Relaxed structures: WMo3Te8

Biaxial strain was applied to WMo3Te8 in the (010) plane. Positive strain is tensile. Indices refer to the conventional cell of the ordered crystal (Imm2). On the hexagonal axes of the simpler crystal in which Mo and W aren't told apart, (010) is of the type {0001}. The atoms and the rest of the lattice relaxed, so that the only stress is the imposed one.

WMo3Te8 (Imm2), -0.8% biaxial strain in the (010) plane, relaxed in rVV10:
{"group": "Imm2", "cell": {"a": 3.57, "b": 28.589, "c": 6.183}, "sites": [["Mo", "2b", 0, 0.5, 0.3323], ["Mo", "4d", 0, 0.25, 0.6668], ["Te", "4d", 0, 0.0644, 0.667], ["Te", "4d", 0, 0.1858, 0.3334], ["Te", "4d", 0, 0.3142, 0.3335], ["Te", "4d", 0, 0.4358, 0.6661], ["W", "2a", 0, 0, 0.3342]]}

WMo3Te8 (Imm2), -1.6% biaxial strain in the (010) plane, relaxed in rVV10:
{"group": "Imm2", "cell": {"a": 3.541, "b": 28.726, "c": 6.134}, "sites": [["Mo", "2b", 0, 0.5, 0.3324], ["Mo", "4d", 0, 0.25, 0.6667], ["Te", "4d", 0, 0.0645, 0.6671], ["Te", "4d", 0, 0.1857, 0.3334], ["Te", "4d", 0, 0.3143, 0.3334], ["Te", "4d", 0, 0.4357, 0.6661], ["W", "2a", 0, 0, 0.3343]]}

WMo3Te8 (Imm2), -2.4% biaxial strain in the (010) plane, relaxed in rVV10:
{"group": "Imm2", "cell": {"a": 3.512, "b": 28.854, "c": 6.084}, "sites": [["Mo", "2b", 0, 0.5, 0.3324], ["Mo", "4d", 0, 0.25, 0.6667], ["Te", "4d", 0, 0.0646, 0.6672], ["Te", "4d", 0, 0.1856, 0.3334], ["Te", "4d", 0, 0.3144, 0.3334], ["Te", "4d", 0, 0.4356, 0.666], ["W", "2a", 0, 0, 0.3342]]}

WMo3Te8 (Imm2), -2.4% biaxial strain in the (010) plane, other dimensions held, relaxed in rVV10:
{"group": "Imm2", "cell": {"a": 3.512, "b": 28.455, "c": 6.084}, "sites": [["Mo", "2b", 0, 0.5, 0.3324], ["Mo", "4d", 0, 0.25, 0.6667], ["Te", "4d", 0, 0.0653, 0.6672], ["Te", "4d", 0, 0.1848, 0.3334], ["Te", "4d", 0, 0.3151, 0.3334], ["Te", "4d", 0, 0.4348, 0.666], ["W", "2a", 0, 0, 0.3342]]}
